Trigonal Ti4SiN3 from first principles

Ti4SiN3 was derived from Ti4CN3 (R-3m) by replacing C by Si.

The geometry is from PBEsol (420 eV cutoff) under symmetry constraints.

Computing times, on virtual CPUs of a shared AMD EPYC server
Method | k-points | One run
PBEsol | 13×13×13 | 63 s on 1 CPU
r2SCAN | 13×13×13 | 84 s on 1 CPU
One run is the wall time to compute the 8-atom cell from scratch, at fixed geometry with those k-points, plus any analysis of its bands, orbitals and charges, which differs between methods.

A machine-learned potential finds that this structure, once disturbed, distorts and gains at least 8 meV per atom. PBEsol: This metal's shear constants change too much with the k-mesh or smearing to give. The density of states is a broadened average over interpolated bands, and can be 20% or more from the value at the Fermi level itself.

The crystal is trigonal (R-3m). Its primitive cell in JSON:
{"lattice_angstrom": [[1.4819, 2.5668, 0.0], [-1.4819, 2.5668, 0.0], [0.0, -1.7112, 11.3484]], "species": ["Si", "N", "N", "N", "Ti", "Ti", "Ti", "Ti"], "fractional": [[0.0, 0.0, 0.0], [0.5, 0.5, 0.5], [0.2386, 0.2386, 0.7159], [0.7614, 0.7614, 0.2841], [0.1302, 0.1302, 0.3907], [0.8698, 0.8698, 0.6093], [0.395, 0.395, 0.1852], [0.605, 0.605, 0.8148]]}

Property | PBEsol
Formation energy (eV/atom) | −1.601
Volume per atom (Å³) | 10.79
Bulk modulus (GPa) | 228
Density of states at E_F (states/eV per atom) | 0.55
Highest phonon at Γ (cm⁻¹) | 609

It has no band gap in PBEsol, and the states at the Fermi level are mainly Ti d.